Orthorhombic Rb4F3Br from first principles

Rb4F3Br was modelled from Cs4H3Br (Pmmm) by replacing H by F, then replacing Cs by Rb.

We optimised the atoms and lattice with plane-wave HSE06 in VASP, keeping the symmetry. We then ran SCAN (GPAW) on the result. For comparison we relaxed it with r2SCAN (VASP) and the machine-learned potential SevenNet-l3i5.

Computing times, on virtual CPUs of a shared Intel Xeon server
Method | k-points | One run
HSE06 (VASP) | 4×3×2 | not given
r2SCAN (VASP) | 6×4×3 | not given
SCAN (GPAW) | 6×4×3 | 1.9 min on 6 CPUs
PBEsol0 (VASP) | 4×2×2 | not given
HSE06+BSE (VASP) | 6×4×3 | not given
SevenNet-l3i5 | n/a | under 1 s on 1 CPU
One run is the wall time to compute the 8-atom cell from scratch, at fixed geometry with those k-points, plus any analysis of its bands, orbitals and charges, which differs between methods. Semilocal runs correct the energies, forces and stresses of HSE06 (VASP) for a coarse k-mesh, and a single run's time leaves them out. The time of a method with +BSE in its name includes its semilocal bands and screening, but not the run whose gap it borrows.

A machine-learned potential finds that this structure, once disturbed, distorts and gains at least 50 meV per atom. The formation energy's elemental references include the Br2 molecule. The HSE06 k-mesh is coarse, which can put its gap about 0.05 eV off.

Property | HSE06 | r2SCAN | SevenNet-l3i5 | SCAN
Band gap (eV) | 5.74 | 5.06 | n/a | 4.95
Formation energy (eV/atom) | −2.456 | −2.595 | −2.419 | n/a
Volume per atom (Å³) | 28.51 | 27.78 | 29.36 | n/a
Harmonic-mean electron mass (m_e) | 0.463 | 0.466 | n/a | n/a
Highest TO phonon at Γ (cm⁻¹) | n/a | n/a | 193 | n/a

In HSE06 the gap is direct; the valence edge is mainly Br p; the conduction edge is mainly Rb s. SOGGA11 in the program VASP disagrees on the volume per atom, giving 37.93 Å³. Excitons were added by the Bethe-Salpeter equation (HSE06+BSE, in VASP), on PBEsol bands moved rigidly to the gap of HSE06. In tests, such excitons' binding energies lay up to 35% above those of published calculations. The ions are held still. In a polar crystal their screening weakens the real binding, at times severalfold if it is well under 1 eV. The equation's k-mesh and limited bands can put its refractive index 5% off, or 10% near the absorption edge. HSE06's gap is often 1 to 3 eV too narrow in a wide-gap crystal, and about 1 eV in a thin film, which puts the excitons too low by as much, and an index up to 15% too high. In HSE06+BSE, the lowest direct exciton's binding energy is 1.09 eV, the lowest bright exciton's energy is 4.65 eV and the mean refractive index at 589 nm is 1.61. The binding energy counts from the smallest direct gap, and that exciton is bright.

At 0 K, local-orbital vdW-DF-cx in the program SIESTA finds a vibration that is very soft or unstable.

data_Rb4F3Br
_symmetry_space_group_name_H-M 'Pmmm'
_symmetry_Int_Tables_number 47
_cell_length_a 4.188
_cell_length_b 6.293
_cell_length_c 8.655
_cell_angle_alpha 90
_cell_angle_beta 90
_cell_angle_gamma 90
loop_
_atom_site_label
_atom_site_fract_x
_atom_site_fract_y
_atom_site_fract_z
F1 0 0.5 0
F2 0.5 0 0.2303
Br1 0 0.5 0.5
Rb1 0 0 0
Rb2 0 0 0.5
Rb3 0.5 0.5 0.2079